Trigonal BaSrMgH6 from first principles

This crystal was built from Ba2MgH6 (P-3m1) by replacing 50% of the Ba by Sr in an ordered pattern.

Structure relaxed by r2SCAN in the program VASP. Relaxed separately: the hybrid HSE06 (VASP) and PBEsol (GPAW).

Computing times, on virtual CPUs of a shared Intel Xeon server
Method | k-points | One run
r2SCAN (VASP) | 5×5×6 | not given
PBEsol (GPAW) | 5×5×6 | 40 s on 2 CPUs
r2SCAN+D3(BJ) (VASP) | 5×5×6 | not given
TASK (VASP) | 5×5×6 | not given
HSE06 (VASP) | 3×3×4 | not given
PBE0 (Quantum ESPRESSO) | 3×3×3 | not given
RPA@r2SCAN (VASP) | n/a | not given
One run is the wall time to compute the 9-atom cell from scratch, at fixed geometry with those k-points, plus any analysis of its bands, orbitals and charges, which differs between methods. Semilocal runs correct the energies, forces and stresses of HSE06 (VASP) for a coarse k-mesh, and a single run's time leaves them out. The RPA's time for a cell covers about twenty starts of its program, on the primitive cell and several k-meshes, which count as one run.

Optical values are for the mean permittivity over polarisations, from direct transitions, broadened by 0.1 eV or more, and lack excitons, local fields and phonons. They have a k-mesh of their own (10×10×12), which can leave them a few per cent off. The onset of absorption is not the band gap. In tests on known crystals, it was typically 23% too low in PBEsol and 8% too low in r2SCAN. In tests on transparent crystals, the index at 589 nm was typically 11% too high in PBEsol and 6% too high in r2SCAN. The HSE06 k-mesh is coarse, which can put its gap about 0.05 eV off.

data_BaSrMgH6
_symmetry_space_group_name_H-M 'P3m1'
_symmetry_Int_Tables_number 156
_cell_length_a 5.585
_cell_length_b 5.585
_cell_length_c 4.371
_cell_angle_alpha 90
_cell_angle_beta 90
_cell_angle_gamma 120
loop_
_atom_site_label
_atom_site_fract_x
_atom_site_fract_y
_atom_site_fract_z
H1 0.1748 0.3497 0.7722
H2 0.3443 0.1721 0.2307
Mg1 0 0 0.0038
Sr1 0.3333 0.6667 0.2571
Ba1 0.6667 0.3333 0.7304

Mg has 6 H at 1.94 to 1.97 Å.

Property | r2SCAN | HSE06 | PBEsol
Band gap (eV) | 3.44 | 3.83 | 2.64
Formation energy (eV/atom) | −0.546 | −0.491 | −0.486
Volume per atom (Å³) | 13.12 | 13.07 | 12.72
Onset of strong absorption (10 per μm), in eV | 4.07 | n/a | 3.35
Reflectance at 589 nm (%) | 13.7 | n/a | 18.0
Refractive index at 589 nm | 2.18 | n/a | 2.47

In r2SCAN the gap is indirect; the valence edge is mainly H s; the conduction edge is mainly Mg s and Sr d. The hybrid PBE0 in the program Quantum ESPRESSO disagrees on the onset of strong absorption (10 per μm), giving 5.13 eV. TASK in the program VASP disagrees on the onset of strong absorption (10 per μm), giving 5.10 eV.

At 0 K, PBEsol finds no imaginary vibration at the zone centre. Its r2SCAN energy of mixing from Ba2MgH6 and Sr2MgH6 in the P-3m1 structure is +11 meV/atom. The RPA's numerical error is about 5 meV per atom in a crystal with a clear gap and 15 in one without, or at times three times that, so it doesn't resolve smaller differences. In RPA@r2SCAN (VASP), at the r2SCAN geometry, this crystal's formation energy from the elements is −0.535 eV/atom, and its energy of mixing from Ba2MgH6 and Sr2MgH6 in the P-3m1 structure is 11.6 meV/atom.